In3Al2As3Sb2 (R3m)

The starting structure is that of InAs (F-43m), with 2/5 of the In replaced by Al and 2/5 of the As replaced by Sb in one ordered arrangement.

PBE: plane-wave DFT (VASP), gave the structure
PET-OMat-S: machine-learned potential, relaxed for itself
r2SCAN: meta-GGA DFT (VASP), relaxed for itself

Computing times, on virtual CPUs of a shared server
Method | k-points | One run
PBE (VASP) | 7×7×7 | 4.4 min on 1 CPU
r2SCAN (VASP) | 7×7×7 | 4.8 min on 8 CPUs
HSE06 (VASP) | 4×4×4 | 9.3 min on 16 CPUs
PET-OMat-S | n/a | under 1 s on 1 CPU
One run is the wall time to compute the 10-atom cell from scratch, at fixed geometry with those k-points, plus any analysis of its bands, orbitals and charges, which differs between methods.

data_In3Al2As3Sb2
_symmetry_space_group_name_H-M 'R3m'
_symmetry_Int_Tables_number 160
_cell_length_a 4.38
_cell_length_b 4.38
_cell_length_c 53.804
_cell_angle_alpha 90
_cell_angle_beta 90
_cell_angle_gamma 120
loop_
_atom_site_label
_atom_site_fract_x
_atom_site_fract_y
_atom_site_fract_z
Al1 0 0 0.3495
Al2 0 0 0.9491
As1 0 0 0.3956
As2 0 0 0.2029
As3 0 0 0.603
In1 0 0 0.7455
In2 0 0 0.1535
In3 0 0 0.553
Sb1 0 0 0.9993
Sb2 0 0 0.7987

Property | PBE | PET-OMat-S | r2SCAN
Formation energy (eV/atom) | −0.208 | −0.200 | −0.335
Volume per atom (Å³) | 29.80 | 29.79 | 28.82
Bulk modulus (GPa) | n/a | 47 | n/a

It has no band gap in PBE.

At 0 K, PET-OMat-S finds no imaginary vibration in a supercell of 40 atoms.